Relaxed structures from a DFT study of interstitial Zn in AlN (P63mc)

They can include metastable forms, forms that only their symmetry keeps from distorting, and reference structures, such as a clean host or a free molecule. Many lattices were held, and may come from another functional.

A supercell with the defect (36 Al, 36 N and 1 Zn atoms, charge +2), relaxed in r2SCAN:
73
Lattice="9.3154 0 0 4.6577 8.0673 0 0 0 9.952" pbc="T T T"
Al 3.094 1.787 0.034
Al 6.222 1.787 0.034
Al 4.658 4.45 0.018
Al 7.774 4.46 0.013
Al 10.857 4.46 0.013
Al 9.315 7.169 0.015
Zn 9.314 0.503 0.91
N 3.097 1.794 1.931
N 6.213 1.794 1.931
N 4.655 4.485 1.907
N 7.766 4.488 1.907
N 10.86 4.488 1.907
N 6.176 7.233 1.878
N 9.313 7.181 1.902
N 12.45 7.233 1.877
N 9.313 1.779 2.295
Al 4.657 0.905 2.503
Al 3.106 3.595 2.5
Al 6.209 3.595 2.5
Al 9.315 3.61 2.546
Al 4.658 6.251 2.52
Al 7.767 6.288 2.48
Al 10.864 6.288 2.48
Al 1.638 0.941 2.698
Al 7.677 0.941 2.699
N 4.66 0.906 4.397
N 3.114 3.589 4.392
N 6.206 3.589 4.392
N 4.66 6.28 4.4
N 7.758 6.294 4.367
N 10.877 6.294 4.367
N 9.318 3.619 4.467
N 1.585 0.894 4.56
N 7.735 0.894 4.56
Al 3.149 1.819 5.026
Al 6.167 1.819 5.026
Al 9.316 1.816 4.987
Al 4.658 4.479 4.99
Al 7.737 4.506 4.959
Al 10.895 4.506 4.959
Al 6.215 7.138 5.009
Al 12.416 7.137 5.009
Al 9.316 7.181 4.968
N 7.718 4.504 6.843
N 10.908 4.504 6.843
N 3.132 1.802 6.91
N 6.178 1.802 6.91
N 4.655 4.467 6.888
N 6.207 7.124 6.894
N 12.419 7.124 6.894
N 9.313 7.173 6.873
N 9.313 1.814 7.039
Al 9.315 3.749 7.33
Al 1.639 0.832 7.361
Al 7.676 0.832 7.36
Al 4.657 0.891 7.506
Al 3.111 3.591 7.487
Al 6.204 3.591 7.487
Al 4.658 6.241 7.471
Al 7.778 6.266 7.456
Al 10.853 6.266 7.456
Al 9.316 1.905 9.012
N 1.533 0.86 9.328
N 7.787 0.861 9.328
N 9.318 3.677 9.253
N 4.66 0.894 9.399
N 3.095 3.573 9.384
N 6.225 3.573 9.384
N 7.805 6.244 9.35
N 10.83 6.244 9.35
N 4.66 6.256 9.374
Al 6.282 7.073 9.88
Al 12.349 7.073 9.879

A supercell with the defect (96 Al, 96 N and 1 Zn atoms, charge +2), relaxed in r2SCAN:
193
Lattice="12.4205 0 0 6.2102 10.7565 0 0 0 14.928" pbc="T T T"
Al 3.099 1.794 0.028
Al 6.21 1.792 0.011
Al 9.321 1.794 0.028
Al 4.654 4.471 0.009
Al 7.766 4.471 0.009
Al 10.866 4.487 0.009
Al 13.974 4.487 0.009
Al 6.21 7.14 0.009
Al 9.329 7.14 0.008
Al 15.512 7.141 0.008
Al 12.421 7.168 0.006
Al 10.887 9.858 0.008
Al 13.954 9.859 0.008
Zn 12.421 0.456 0.898
N 3.106 1.798 1.922
N 6.21 1.796 1.906
N 9.313 1.798 1.922
N 4.654 4.484 1.906
N 7.766 4.484 1.906
N 10.874 4.481 1.903
N 13.966 4.481 1.903
N 6.21 7.176 1.905
N 9.309 7.184 1.902
N 12.42 7.175 1.903
N 15.531 7.184 1.902
N 7.73 9.914 1.862
N 10.862 9.867 1.904
N 13.978 9.867 1.904
N 17.11 9.915 1.862
N 12.42 1.779 2.236
Al 4.669 0.903 2.509
Al 7.751 0.903 2.509
Al 3.105 3.599 2.513
Al 6.21 3.59 2.5
Al 9.316 3.599 2.513
Al 12.42 3.605 2.54
Al 4.656 6.273 2.5
Al 7.765 6.273 2.5
Al 10.869 6.28 2.5
Al 13.972 6.28 2.5
Al 6.21 8.937 2.534
Al 9.318 8.972 2.495
Al 12.421 8.965 2.498
Al 15.523 8.972 2.495
Al 1.637 0.946 2.678
Al 10.783 0.946 2.678
N 4.659 0.904 4.404
N 7.762 0.904 4.404
N 3.103 3.587 4.411
N 6.211 3.59 4.395
N 9.318 3.587 4.411
N 12.421 3.609 4.44
N 4.66 6.281 4.393
N 7.761 6.281 4.393
N 10.865 6.28 4.395
N 13.977 6.28 4.395
N 6.211 8.978 4.413
N 9.303 8.975 4.387
N 12.421 8.971 4.391
N 15.539 8.975 4.387
N 1.587 0.89 4.517
N 10.834 0.89 4.517
Al 3.134 1.808 5.048
Al 6.21 1.8 4.992
Al 9.286 1.808 5.048
Al 12.42 1.808 5.016
Al 4.661 4.488 4.988
Al 7.759 4.488 4.988
Al 10.866 4.493 5.01
Al 13.975 4.493 5.01
Al 6.21 7.168 4.994
Al 9.313 7.175 4.983
Al 12.421 7.176 4.98
Al 15.528 7.175 4.982
Al 7.769 9.85 5.046
Al 10.868 9.865 4.987
Al 13.973 9.865 4.987
Al 17.072 9.851 5.046
N 3.112 1.798 6.932
N 6.21 1.796 6.887
N 9.307 1.798 6.933
N 12.42 1.798 6.927
N 4.661 4.486 6.883
N 7.759 4.486 6.883
N 10.865 4.486 6.909
N 13.974 4.486 6.909
N 6.21 7.172 6.886
N 9.312 7.176 6.878
N 12.42 7.176 6.874
N 15.528 7.176 6.878
N 7.762 9.856 6.932
N 10.866 9.862 6.883
N 13.974 9.862 6.883
N 17.078 9.856 6.932
Al 1.553 0.902 7.498
Al 4.669 0.894 7.483
Al 7.752 0.894 7.483
Al 10.868 0.902 7.498
Al 3.115 3.597 7.482
Al 6.21 3.589 7.475
Al 9.305 3.597 7.482
Al 12.42 3.593 7.491
Al 4.657 6.275 7.47
Al 7.763 6.275 7.47
Al 10.869 6.287 7.464
Al 13.972 6.287 7.464
Al 6.21 8.951 7.494
Al 9.326 8.96 7.481
Al 12.421 8.965 7.466
Al 15.515 8.96 7.481
N 1.547 0.899 9.429
N 4.666 0.893 9.377
N 7.756 0.893 9.377
N 10.875 0.899 9.428
N 3.116 3.59 9.373
N 6.211 3.584 9.374
N 9.305 3.59 9.373
N 12.421 3.589 9.417
N 4.657 6.272 9.368
N 7.764 6.272 9.368
N 10.87 6.288 9.357
N 13.972 6.288 9.357
N 6.211 8.95 9.387
N 9.325 8.961 9.376
N 12.421 8.965 9.365
N 15.516 8.961 9.376
Al 3.128 1.802 9.942
Al 9.293 1.802 9.942
Al 10.843 4.505 9.926
Al 13.998 4.504 9.926
Al 9.315 7.165 9.947
Al 12.42 7.176 9.95
Al 15.526 7.165 9.947
Al 7.769 9.834 9.937
Al 17.072 9.834 9.937
Al 6.21 1.795 9.963
Al 12.42 1.804 9.972
Al 4.665 4.483 9.961
Al 7.755 4.483 9.961
Al 6.21 7.153 9.956
Al 10.877 9.86 9.954
Al 13.964 9.86 9.954
N 3.127 1.797 11.846
N 9.292 1.797 11.846
N 10.827 4.515 11.816
N 14.013 4.515 11.816
N 9.31 7.159 11.845
N 15.531 7.159 11.845
N 7.771 9.816 11.844
N 17.069 9.816 11.844
N 6.21 1.793 11.865
N 4.662 4.476 11.861
N 7.758 4.476 11.861
N 6.21 7.15 11.857
N 12.42 7.169 11.855
N 10.873 9.862 11.854
N 13.967 9.862 11.854
N 12.42 1.813 12.013
Al 1.646 0.827 12.34
Al 10.774 0.827 12.339
Al 12.42 3.764 12.314
Al 4.674 0.894 12.449
Al 7.747 0.894 12.449
Al 3.115 3.591 12.44
Al 9.306 3.591 12.44
Al 4.657 6.263 12.443
Al 7.764 6.263 12.443
Al 10.859 6.292 12.441
Al 13.983 6.292 12.441
Al 6.21 8.929 12.413
Al 9.347 8.933 12.41
Al 15.494 8.933 12.41
Al 12.421 8.961 12.443
Al 6.21 3.584 12.451
Al 12.42 1.912 14.003
N 12.421 3.688 14.23
N 1.536 0.856 14.294
N 10.886 0.856 14.294
N 3.091 3.571 14.342
N 6.211 3.581 14.35
N 9.331 3.572 14.342
N 4.653 6.267 14.345
N 7.768 6.267 14.345
N 10.872 6.269 14.339
N 13.97 6.269 14.34
N 9.37 8.923 14.311
N 15.472 8.923 14.311
N 6.211 8.95 14.328
N 12.421 8.961 14.342
N 4.645 0.894 14.351
N 7.777 0.894 14.351
Al 7.848 9.751 14.839
Al 16.994 9.751 14.839

A supercell with the defect (36 Al, 36 N and 1 Zn atoms, charge +2), relaxed in HSE06 with r2SCAN's correction to the forces for the k-mesh:
73
Lattice="9.3133 0 0 4.6567 8.0656 0 0 0 9.9491" pbc="T T T"
Al 3.092 1.786 0.034
Al 6.222 1.786 0.034
Al 4.657 4.449 0.018
Al 7.772 4.459 0.013
Al 10.855 4.459 0.013
Al 9.313 7.168 0.015
Zn 9.312 0.499 0.912
N 3.096 1.794 1.931
N 6.212 1.794 1.931
N 4.654 4.484 1.906
N 7.764 4.487 1.907
N 10.857 4.487 1.907
N 6.174 7.232 1.876
N 9.311 7.18 1.901
N 12.448 7.232 1.876
N 9.311 1.778 2.298
Al 4.656 0.905 2.501
Al 3.106 3.594 2.499
Al 6.207 3.594 2.499
Al 9.313 3.609 2.546
Al 4.656 6.249 2.519
Al 7.765 6.287 2.478
Al 10.862 6.287 2.478
Al 1.638 0.941 2.701
Al 7.674 0.941 2.701
N 4.659 0.907 4.395
N 3.114 3.588 4.39
N 6.205 3.588 4.39
N 4.659 6.279 4.399
N 7.756 6.294 4.365
N 10.875 6.294 4.365
N 9.316 3.619 4.467
N 1.586 0.894 4.562
N 7.732 0.894 4.562
Al 3.149 1.819 5.026
Al 6.164 1.819 5.026
Al 9.314 1.816 4.98
Al 4.657 4.478 4.988
Al 7.734 4.505 4.956
Al 10.893 4.505 4.956
Al 6.214 7.135 5.008
Al 12.413 7.135 5.008
Al 9.314 7.179 4.966
N 7.716 4.503 6.84
N 10.906 4.503 6.84
N 3.131 1.801 6.909
N 6.177 1.801 6.909
N 4.654 4.466 6.887
N 6.206 7.122 6.893
N 12.416 7.122 6.893
N 9.311 7.171 6.87
N 9.311 1.813 7.037
Al 9.313 3.749 7.324
Al 1.638 0.832 7.358
Al 7.675 0.832 7.358
Al 4.656 0.89 7.504
Al 3.111 3.591 7.485
Al 6.202 3.59 7.485
Al 4.657 6.239 7.47
Al 7.777 6.264 7.453
Al 10.85 6.264 7.453
Al 9.313 1.908 9.006
N 9.316 3.677 9.25
N 1.529 0.861 9.328
N 7.789 0.861 9.328
N 7.805 6.242 9.347
N 10.827 6.242 9.347
N 4.659 0.894 9.397
N 3.094 3.572 9.382
N 6.224 3.572 9.382
N 4.659 6.256 9.373
Al 6.283 7.07 9.874
Al 12.344 7.07 9.873

A supercell with the defect (36 Al, 36 N and 1 Zn atoms, charge +2), relaxed in PBEsol with r2SCAN's correction to the forces for the k-mesh:
73
Lattice="9.3391 0 0 4.6695 8.0879 0 0 0 9.9644" pbc="T T T"
Al 3.099 1.789 0.033
Al 6.24 1.789 0.032
Al 4.67 4.46 0.017
Al 7.793 4.473 0.012
Al 10.886 4.473 0.012
Al 9.339 7.188 0.014
Zn 9.338 0.507 0.917
N 3.104 1.798 1.933
N 6.229 1.799 1.933
N 4.667 4.496 1.91
N 7.785 4.499 1.911
N 10.888 4.499 1.91
N 9.336 7.2 1.905
N 6.19 7.253 1.88
N 12.482 7.253 1.88
N 9.336 1.782 2.303
Al 4.669 0.908 2.503
Al 3.114 3.604 2.501
Al 6.224 3.604 2.501
Al 9.339 3.621 2.548
Al 4.669 6.267 2.52
Al 7.785 6.305 2.479
Al 10.892 6.305 2.479
Al 1.645 0.941 2.706
Al 7.693 0.941 2.706
N 4.672 0.909 4.401
N 3.123 3.598 4.396
N 6.222 3.598 4.397
N 4.672 6.295 4.406
N 7.778 6.312 4.371
N 10.905 6.312 4.371
N 9.342 3.629 4.474
N 1.59 0.896 4.575
N 7.754 0.896 4.575
Al 3.159 1.824 5.034
Al 6.18 1.824 5.034
Al 9.339 1.821 4.994
Al 4.67 4.49 4.995
Al 7.755 4.518 4.961
Al 10.924 4.518 4.961
Al 6.231 7.153 5.016
Al 9.34 7.199 4.972
Al 12.448 7.153 5.016
N 7.734 4.516 6.849
N 10.939 4.516 6.849
N 3.14 1.806 6.922
N 6.193 1.806 6.922
N 4.667 4.476 6.897
N 6.222 7.138 6.905
N 12.451 7.138 6.905
N 9.336 7.191 6.881
N 9.336 1.82 7.046
Al 9.339 3.76 7.33
Al 1.641 0.834 7.366
Al 7.698 0.834 7.366
Al 4.669 0.892 7.516
Al 3.119 3.6 7.497
Al 6.22 3.6 7.497
Al 4.669 6.254 7.481
Al 7.798 6.281 7.465
Al 10.88 6.281 7.465
Al 9.339 1.915 9.03
N 1.536 0.862 9.341
N 7.809 0.862 9.341
N 9.342 3.694 9.262
N 4.672 0.897 9.414
N 3.102 3.581 9.398
N 6.242 3.581 9.398
N 4.672 6.269 9.387
N 7.827 6.26 9.363
N 10.857 6.26 9.363
Al 6.296 7.092 9.889
Al 12.383 7.092 9.888
